Relaxed structures: Y6NiI10

A uniaxial stress strained Y6NiI10 along [001]. Positive strain is tensile. The atoms and the rest of the lattice relaxed, so that the only stress is the imposed one.

Y6NiI10 (P-1), relaxed in PBEsol (Quantum ESPRESSO):
{"group": "P-1", "cell": {"a": 7.495, "b": 9.417, "c": 9.438, "alpha": 107.21, "beta": 96.91, "gamma": 104.74}, "sites": [["I", "2i", 0.0874, 0.3749, 0.8145], ["I", "2i", 0.2234, 0.7377, 0.6471], ["I", "2i", 0.2657, 0.0898, 0.4675], ["I", "2i", 0.3586, 0.4585, 0.2759], ["I", "2i", 0.4522, 0.8095, 0.095], ["Ni", "1a", 0, 0, 0], ["Y", "2i", 0.0312, 0.7152, 0.9149], ["Y", "2i", 0.1142, 0.0399, 0.7591], ["Y", "2i", 0.347, 0.1231, 0.1635]]}

Y6NiI10 (P-1), -0.75% uniaxial strain along [001], relaxed in PBEsol (Quantum ESPRESSO):
{"group": "P-1", "cell": {"a": 7.502, "b": 9.367, "c": 9.422, "alpha": 107.08, "beta": 104.75, "gamma": 96.95}, "sites": [["I", "2i", 0.0867, 0.8127, 0.3748], ["I", "2i", 0.2233, 0.6456, 0.7381], ["I", "2i", 0.267, 0.4686, 0.0906], ["I", "2i", 0.3589, 0.2759, 0.458], ["I", "2i", 0.452, 0.0963, 0.8097], ["Ni", "1a", 0, 0, 0], ["Y", "2i", 0.0312, 0.9147, 0.7153], ["Y", "2i", 0.1137, 0.758, 0.04], ["Y", "2i", 0.3474, 0.1633, 0.1231]]}

Y6NiI10 (P-1), +0.75% uniaxial strain along [001], relaxed in PBEsol (Quantum ESPRESSO):
{"group": "P-1", "cell": {"a": 7.486, "b": 9.412, "c": 9.508, "alpha": 107.34, "beta": 96.87, "gamma": 104.72}, "sites": [["I", "2i", 0.0883, 0.375, 0.8162], ["I", "2i", 0.2234, 0.7372, 0.6485], ["I", "2i", 0.2644, 0.089, 0.4663], ["I", "2i", 0.3582, 0.4589, 0.2759], ["I", "2i", 0.4525, 0.8093, 0.0938], ["Ni", "1a", 0, 0, 0], ["Y", "2i", 0.0313, 0.7151, 0.915], ["Y", "2i", 0.1146, 0.0398, 0.7601], ["Y", "2i", 0.3467, 0.123, 0.1636]]}

Y6NiI10 (P-1), +1.5% uniaxial strain along [001], relaxed in PBEsol (Quantum ESPRESSO):
{"group": "P-1", "cell": {"a": 7.48, "b": 9.407, "c": 9.579, "alpha": 107.47, "beta": 96.82, "gamma": 104.7}, "sites": [["I", "2i", 0.0892, 0.375, 0.818], ["I", "2i", 0.2236, 0.7368, 0.65], ["I", "2i", 0.263, 0.0883, 0.465], ["I", "2i", 0.3578, 0.4594, 0.2757], ["I", "2i", 0.4527, 0.8092, 0.0927], ["Ni", "1a", 0, 0, 0], ["Y", "2i", 0.0313, 0.715, 0.9152], ["Y", "2i", 0.115, 0.0397, 0.7612], ["Y", "2i", 0.3463, 0.123, 0.1636]]}

Y6NiI10 (P-1), +1.5% uniaxial strain along [001], other dimensions held, relaxed in PBEsol (Quantum ESPRESSO):
{"group": "P-1", "cell": {"a": 7.496, "b": 9.429, "c": 9.579, "alpha": 107.46, "beta": 97.02, "gamma": 104.65}, "sites": [["I", "2i", 0.0881, 0.3748, 0.8183], ["I", "2i", 0.2233, 0.7376, 0.6503], ["I", "2i", 0.263, 0.0885, 0.4654], ["I", "2i", 0.3577, 0.4585, 0.2758], ["I", "2i", 0.4532, 0.8097, 0.0923], ["Ni", "1a", 0, 0, 0], ["Y", "2i", 0.0314, 0.7155, 0.9151], ["Y", "2i", 0.1145, 0.04, 0.7615], ["Y", "2i", 0.3461, 0.1227, 0.1639]]}
